Relaxed structures: CoPt5

In CoPt5, every Co atom was replaced by Fe or Ni. Each began in the structure of CoPt5, and the atoms and the lattice relaxed within its symmetry.

CoPt5 (P4/mmm), spin-polarized, relaxed in BEEF-vdW (VASP) (doubtful):
{"group": "P4/mmm", "cell": {"a": 2.779, "c": 11.826}, "sites": [["Co", "1a", 0, 0, 0], ["Pt", "1d", 0.5, 0.5, 0.5], ["Pt", "2g", 0, 0, 0.3268], ["Pt", "2h", 0.5, 0.5, 0.1502]]}

CoPt5 (P4/mmm), spin-polarized, relaxed in r2SCAN (VASP) (doubtful):
{"group": "P4/mmm", "cell": {"a": 2.746, "c": 11.709}, "sites": [["Co", "1a", 0, 0, 0], ["Pt", "1d", 0.5, 0.5, 0.5], ["Pt", "2g", 0, 0, 0.3279], ["Pt", "2h", 0.5, 0.5, 0.1515]]}

CoPt5 (P4/mmm), spin-polarized, relaxed in LDA (SIESTA):
{"group": "P4/mmm", "cell": {"a": 2.712, "c": 11.468}, "sites": [["Co", "1a", 0, 0, 0], ["Pt", "1d", 0.5, 0.5, 0.5], ["Pt", "2g", 0, 0, 0.326], ["Pt", "2h", 0.5, 0.5, 0.1495]]}

FePt5 (P4/mmm), spin-polarized, relaxed in BEEF-vdW (VASP) (doubtful):
{"group": "P4/mmm", "cell": {"a": 2.786, "c": 11.894}, "sites": [["Fe", "1a", 0, 0, 0], ["Pt", "1d", 0.5, 0.5, 0.5], ["Pt", "2g", 0, 0, 0.3286], ["Pt", "2h", 0.5, 0.5, 0.152]]}

FePt5 (P4/mmm), spin-polarized, relaxed in r2SCAN (VASP) (doubtful):
{"group": "P4/mmm", "cell": {"a": 2.758, "c": 11.751}, "sites": [["Fe", "1a", 0, 0, 0], ["Pt", "1d", 0.5, 0.5, 0.5], ["Pt", "2g", 0, 0, 0.3297], ["Pt", "2h", 0.5, 0.5, 0.1533]]}

NiPt5 (P4/mmm), spin-polarized, relaxed in BEEF-vdW (VASP) (doubtful):
{"group": "P4/mmm", "cell": {"a": 2.799, "c": 11.624}, "sites": [["Ni", "1a", 0, 0, 0], ["Pt", "1d", 0.5, 0.5, 0.5], ["Pt", "2g", 0, 0, 0.3256], ["Pt", "2h", 0.5, 0.5, 0.1492]]}

NiPt5 (P4/mmm), spin-polarized, relaxed in r2SCAN (VASP) (doubtful):
{"group": "P4/mmm", "cell": {"a": 2.765, "c": 11.495}, "sites": [["Ni", "1a", 0, 0, 0], ["Pt", "1d", 0.5, 0.5, 0.5], ["Pt", "2g", 0, 0, 0.3263], ["Pt", "2h", 0.5, 0.5, 0.1492]]}

NiPt5 (P4/mmm), spin-polarized, relaxed in LDA (SIESTA) (doubtful):
{"group": "P4/mmm", "cell": {"a": 2.735, "c": 11.222}, "sites": [["Ni", "1a", 0, 0, 0], ["Pt", "1d", 0.5, 0.5, 0.5], ["Pt", "2g", 0, 0, 0.3244], ["Pt", "2h", 0.5, 0.5, 0.1483]]}
